Tetragonal Cr6RuPdN2 from first principles

Cr6RuPdN2 was modelled from Mn6RuPdN2 (P4/mmm; itself made from Mn3IrN by substitution) by replacing Mn by Cr.

How was it computed?
Structure relaxed by PBE in the program VASP. Relaxed separately: the machine-learned potential SevenNet-l3i5.

Computing times, on virtual CPUs of a shared server
Method | k-points | One run
PBE (VASP) | 8×8×4 | 3.4 min on 8 CPUs
SevenNet-l3i5 | n/a | under 1 s on 1 CPU
One run is the wall time to compute the 10-atom cell from scratch, at fixed geometry with those k-points, plus any analysis of its bands, orbitals and charges, which differs between methods.

The density of states is a broadened average over interpolated bands, and can be 20% or more from the value at the Fermi level itself. The spins were started parallel, and another order may lie lower.

Where are the atoms?
The crystal is tetragonal (P4/mmm). Its primitive cell in POSCAR format:
Cr6RuPdN2
1.0
-3.82 0 0
0 -3.82 0
0 0 7.7703
N Cr Ru Pd
2 6 1 1
Direct
0.5 0.5 0.2497
0.5 0.5 0.7503
0.5 0.5 0
0.5 0 0.2686
0 0.5 0.2686
0.5 0.5 0.5
0.5 0 0.7314
0 0.5 0.7314
0 0 0.5
0 0 0

What does the calculation predict?
Property | PBE | SevenNet-l3i5
Formation energy (eV/atom) | −0.203 | −0.282
Spin moment per atom (μB) | 0.43 | n/a
Volume per atom (Å³) | 11.34 | 11.42
Bulk modulus (GPa) | n/a | 272
Density of states at E_F (states/eV per atom) | 1.07 | n/a

It has no band gap in PBE, and the states at the Fermi level are mainly Cr d.

What is known of its stability?
At 0 K, SevenNet-l3i5 finds it unstable, with imaginary vibration at the zone centre (down to 72i cm⁻¹).